Relaxed structures: SrSnO3

In SrSnO3, every Sn atom was replaced by Zr or Nb. Each began in the structure of SrSnO3, and the atoms and the lattice relaxed within its symmetry.

SrNbO3 (Imma), relaxed in PBE (VASP):
{"group": "Imma", "cell": {"a": 5.732, "b": 8.097, "c": 5.75}, "sites": [["Nb", "4b", 0, 0, 0.5], ["O", "4e", 0, 0.25, 0.5382], ["O", "8g", 0.25, 0.0196, 0.25], ["Sr", "4e", 0, 0.25, 0.0016]]}
